Relaxed structures: Sc6AlSn

Shear strain was applied to Sc6AlSn between [001] and [100]. The strain is the decrease of the right angle between them, in hundredths of a radian. Only the atoms relaxed in the strained cells.

Sc6AlSn (P4/mmm), relaxed in PBEsol (our DFT code):
{"group": "P4/mmm", "cell": {"a": 4.408, "c": 8.824}, "sites": [["Al", "1c", 0.5, 0.5, 0], ["Sc", "1a", 0, 0, 0], ["Sc", "1b", 0, 0, 0.5], ["Sc", "4i", 0, 0.5, 0.2444], ["Sn", "1d", 0.5, 0.5, 0.5]]}

Sc6AlSn (P4/mmm), relaxed in r2SCAN-L (VASP):
{"group": "P4/mmm", "cell": {"a": 4.453, "c": 8.909}, "sites": [["Al", "1c", 0.5, 0.5, 0], ["Sc", "1a", 0, 0, 0], ["Sc", "1b", 0, 0, 0.5], ["Sc", "4i", 0, 0.5, 0.2416], ["Sn", "1d", 0.5, 0.5, 0.5]]}

Sc6AlSn (P4/mmm), relaxed in r2SCAN+SOC (our DFT code):
{"group": "P4/mmm", "cell": {"a": 4.467, "c": 8.94}, "sites": [["Al", "1c", 0.5, 0.5, 0], ["Sc", "1a", 0, 0, 0], ["Sc", "1b", 0, 0, 0.5], ["Sc", "4i", 0, 0.5, 0.2426], ["Sn", "1d", 0.5, 0.5, 0.5]]}

Sc6AlSn (P4/mmm), relaxed in HSE06 (our DFT code):
{"group": "P4/mmm", "cell": {"a": 4.489, "c": 8.954}, "sites": [["Al", "1c", 0.5, 0.5, 0], ["Sc", "1a", 0, 0, 0], ["Sc", "1b", 0, 0, 0.5], ["Sc", "4i", 0, 0.5, 0.2435], ["Sn", "1d", 0.5, 0.5, 0.5]]}

Sc6AlSn (P4/mmm), +1.5% shear strain between [001] and [100], relaxed in r2SCAN (our DFT code):
{"group": "P2/m", "cell": {"a": 4.467, "b": 4.467, "c": 8.942, "beta": 90.86}, "sites": [["Al", "1e", 0.5, 0.5, 0], ["Sc", "1a", 0, 0, 0], ["Sc", "1c", 0, 0, 0.5], ["Sc", "2m", 0.4995, 0, 0.7575], ["Sc", "2n", 0, 0.5, 0.2426], ["Sn", "1h", 0.5, 0.5, 0.5]]}

Sc6AlSn (P4/mmm), +1.5% shear strain between [001] and [100], relaxed in PBEsol (our DFT code):
{"group": "P2/m", "cell": {"a": 4.408, "b": 4.408, "c": 8.824, "beta": 90.86}, "sites": [["Al", "1e", 0.5, 0.5, 0], ["Sc", "1a", 0, 0, 0], ["Sc", "1c", 0, 0, 0.5], ["Sc", "2m", 0.4995, 0, 0.7556], ["Sc", "2n", 0.0001, 0.5, 0.2444], ["Sn", "1h", 0.5, 0.5, 0.5]]}

Sc6AlSn (P4/mmm), +1.5% shear strain between [001] and [100], relaxed in r2SCAN-L (VASP):
{"group": "P2/m", "cell": {"a": 4.453, "b": 4.453, "c": 8.91, "beta": 90.86}, "sites": [["Al", "1e", 0.5, 0.5, 0], ["Sc", "1a", 0, 0, 0], ["Sc", "1c", 0, 0, 0.5], ["Sc", "2m", 0.4993, 0, 0.7584], ["Sc", "2n", 0.0004, 0.5, 0.2417], ["Sn", "1h", 0.5, 0.5, 0.5]]}

Sc6AlSn (P4/mmm), +1.5% shear strain between [001] and [100], relaxed in r2SCAN+SOC (our DFT code):
{"group": "P2/m", "cell": {"a": 4.467, "b": 4.467, "c": 8.941, "beta": 90.86}, "sites": [["Al", "1e", 0.5, 0.5, 0], ["Sc", "1a", 0, 0, 0], ["Sc", "1c", 0, 0, 0.5], ["Sc", "2m", 0.4995, 0, 0.7574], ["Sc", "2n", 0.0001, 0.5, 0.2427], ["Sn", "1h", 0.5, 0.5, 0.5]]}

Sc6AlSn (P4/mmm), +1.5% shear strain between [001] and [100], relaxed in HSE06 (our DFT code):
{"group": "P2/m", "cell": {"a": 4.489, "b": 4.489, "c": 8.954, "beta": 90.86}, "sites": [["Al", "1e", 0.5, 0.5, 0], ["Sc", "1a", 0, 0, 0], ["Sc", "1c", 0, 0, 0.5], ["Sc", "2m", 0.4996, 0, 0.7568], ["Sc", "2n", 0.0007, 0.5, 0.7562], ["Sn", "1h", 0.5, 0.5, 0.5]]}

Sc6AlSn (P4/mmm), +3% shear strain between [001] and [100], relaxed in r2SCAN (our DFT code):
{"group": "P2/m", "cell": {"a": 4.467, "b": 4.467, "c": 8.943, "beta": 91.72}, "sites": [["Al", "1e", 0.5, 0.5, 0], ["Sc", "1a", 0, 0, 0], ["Sc", "1c", 0, 0, 0.5], ["Sc", "2m", 0.499, 0, 0.7576], ["Sc", "2n", 0, 0.5, 0.2428], ["Sn", "1h", 0.5, 0.5, 0.5]]}

Sc6AlSn (P4/mmm), +3% shear strain between [001] and [100], relaxed in PBEsol (our DFT code):
{"group": "P2/m", "cell": {"a": 4.408, "b": 4.408, "c": 8.825, "beta": 91.72}, "sites": [["Al", "1e", 0.5, 0.5, 0], ["Sc", "1a", 0, 0, 0], ["Sc", "1c", 0, 0, 0.5], ["Sc", "2m", 0.4989, 0, 0.7556], ["Sc", "2n", 0.0001, 0.5, 0.2444], ["Sn", "1h", 0.5, 0.5, 0.5]]}

Sc6AlSn (P4/mmm), +3% shear strain between [001] and [100], relaxed in r2SCAN-L (VASP):
{"group": "P2/m", "cell": {"a": 4.454, "b": 4.453, "c": 8.91, "beta": 91.72}, "sites": [["Al", "1e", 0.5, 0.5, 0], ["Sc", "1a", 0, 0, 0], ["Sc", "1c", 0, 0, 0.5], ["Sc", "2m", 0.4987, 0, 0.7584], ["Sc", "2n", 0.0007, 0.5, 0.2419], ["Sn", "1h", 0.5, 0.5, 0.5]]}

Sc6AlSn (P4/mmm), +3% shear strain between [001] and [100], relaxed in r2SCAN+SOC (our DFT code):
{"group": "P2/m", "cell": {"a": 4.467, "b": 4.467, "c": 8.941, "beta": 91.72}, "sites": [["Al", "1e", 0.5, 0.5, 0], ["Sc", "1a", 0, 0, 0], ["Sc", "1c", 0, 0, 0.5], ["Sc", "2m", 0.499, 0, 0.7575], ["Sc", "2n", 0.0001, 0.5, 0.2429], ["Sn", "1h", 0.5, 0.5, 0.5]]}

Sc6AlSn (P4/mmm), +3% shear strain between [001] and [100], relaxed in HSE06 (our DFT code) (doubtful: the cells may differ in a second way, such as a distortion that only some of them made, so their differences needn't come from the stated change):
{"group": "P2/m", "cell": {"a": 4.489, "b": 4.489, "c": 8.955, "beta": 91.72}, "sites": [["Al", "1e", 0.5, 0.5, 0], ["Sc", "1a", 0, 0, 0], ["Sc", "1c", 0, 0, 0.5], ["Sc", "2m", 0.4989, 0, 0.7632], ["Sc", "2n", 0.0035, 0.5, 0.7494], ["Sn", "1h", 0.5, 0.5, 0.5]]}

Sc6AlSn (P4/mmm), +4.5% shear strain between [001] and [100], relaxed in r2SCAN (our DFT code):
{"group": "P2/m", "cell": {"a": 4.468, "b": 4.467, "c": 8.944, "beta": 92.58}, "sites": [["Al", "1e", 0.5, 0.5, 0], ["Sc", "1a", 0, 0, 0], ["Sc", "1c", 0, 0, 0.5], ["Sc", "2m", 0.4985, 0, 0.7577], ["Sc", "2n", 0.0001, 0.5, 0.2431], ["Sn", "1h", 0.5, 0.5, 0.5]]}

Sc6AlSn (P4/mmm), +4.5% shear strain between [001] and [100], relaxed in PBEsol (our DFT code):
{"group": "P2/m", "cell": {"a": 4.409, "b": 4.408, "c": 8.826, "beta": 92.58}, "sites": [["Al", "1e", 0.5, 0.5, 0], ["Sc", "1a", 0, 0, 0], ["Sc", "1c", 0, 0, 0.5], ["Sc", "2m", 0.4984, 0, 0.7557], ["Sc", "2n", 0.0001, 0.5, 0.2445], ["Sn", "1h", 0.5, 0.5, 0.5]]}

Sc6AlSn (P4/mmm), +4.5% shear strain between [001] and [100], relaxed in r2SCAN-L (VASP):
{"group": "P2/m", "cell": {"a": 4.454, "b": 4.453, "c": 8.912, "beta": 92.58}, "sites": [["Al", "1e", 0.5, 0.5, 0], ["Sc", "1a", 0, 0, 0], ["Sc", "1c", 0, 0, 0.5], ["Sc", "2m", 0.4982, 0, 0.7586], ["Sc", "2n", 0.0007, 0.5, 0.2422], ["Sn", "1h", 0.5, 0.5, 0.5]]}

Sc6AlSn (P4/mmm), +4.5% shear strain between [001] and [100], relaxed in r2SCAN+SOC (our DFT code):
{"group": "P2/m", "cell": {"a": 4.468, "b": 4.467, "c": 8.943, "beta": 92.58}, "sites": [["Al", "1e", 0.5, 0.5, 0], ["Sc", "1a", 0, 0, 0], ["Sc", "1c", 0, 0, 0.5], ["Sc", "2m", 0.4985, 0, 0.7576], ["Sc", "2n", 0.0002, 0.5, 0.2432], ["Sn", "1h", 0.5, 0.5, 0.5]]}

Sc6AlSn (P4/mmm), +4.5% shear strain between [001] and [100], relaxed in HSE06 (our DFT code) (doubtful: the cells may differ in a second way, such as a distortion that only some of them made, so their differences needn't come from the stated change):
{"group": "P2/m", "cell": {"a": 4.49, "b": 4.489, "c": 8.956, "beta": 92.58}, "sites": [["Al", "1e", 0.5, 0.5, 0], ["Sc", "1a", 0, 0, 0], ["Sc", "1c", 0, 0, 0.5], ["Sc", "2m", 0.4985, 0, 0.7631], ["Sc", "2n", 0.0048, 0.5, 0.7494], ["Sn", "1h", 0.5, 0.5, 0.5]]}
